Relaxed structures: WSSe

In a sheet of WSSe, every W atom was replaced by Nb, Mo or Re. Each began in the structure of WSSe, and the atoms and the in-plane lattice relaxed within its symmetry.

A sheet of NbSSe, relaxed in r2SCAN (VASP):
3
Lattice="3.4155 0 0 -1.7078 2.9579 0 0 0 16.2895" pbc="T T F"
Se 0 1.972 6.536
Nb 1.708 0.986 8.248
S 0 1.972 9.739

A sheet of NbSSe, relaxed in r2SCAN+rVV10 (VASP):
3
Lattice="3.4042 0 0 -1.7021 2.9481 0 0 0 16.2895" pbc="T T F"
Se 0 1.965 6.533
Nb 1.702 0.983 8.248
S 0 1.965 9.743

A sheet of ReSSe, unstable to distortion according to a learned potential, relaxed in r2SCAN (VASP):
3
Lattice="3.1842 0 0 -1.5921 2.7576 0 0 0 16.2237" pbc="T T F"
Se 0 1.838 6.442
Re 1.592 0.919 8.249
S 0 1.838 9.732

A sheet of ReSSe, unstable to distortion according to a learned potential, relaxed in r2SCAN+rVV10 (VASP):
3
Lattice="3.1533 0 0 -1.5766 2.7308 0 0 0 16.2237" pbc="T T F"
Se 0 1.821 6.419
Re 1.577 0.91 8.251
S 0 1.821 9.753

A sheet of ReSSe, held on the lattice of WSSe, relaxed in r2SCAN (VASP):
3
Lattice="3.2482 0 0 -1.6241 2.813 0 0 0 16.2653" pbc="T T F"
Se 0 1.875 6.531
Re 1.624 0.938 8.255
S 0 1.875 9.702

A sheet of ReSSe, held on the lattice of WSSe, relaxed in LDA (GPAW):
3
Lattice="3.1822 0 0 -1.5911 2.7559 0 0 0 16.2653" pbc="T T F"
Se 0 1.837 6.493
Re 1.591 0.919 8.275
S 0 1.837 9.72

A sheet of ReSSe, held on the lattice of WSSe, relaxed in r2SCAN+rVV10 (VASP):
3
Lattice="3.2374 0 0 -1.6187 2.8037 0 0 0 16.2653" pbc="T T F"
Se 0 1.869 6.512
Re 1.619 0.935 8.26
S 0 1.869 9.715
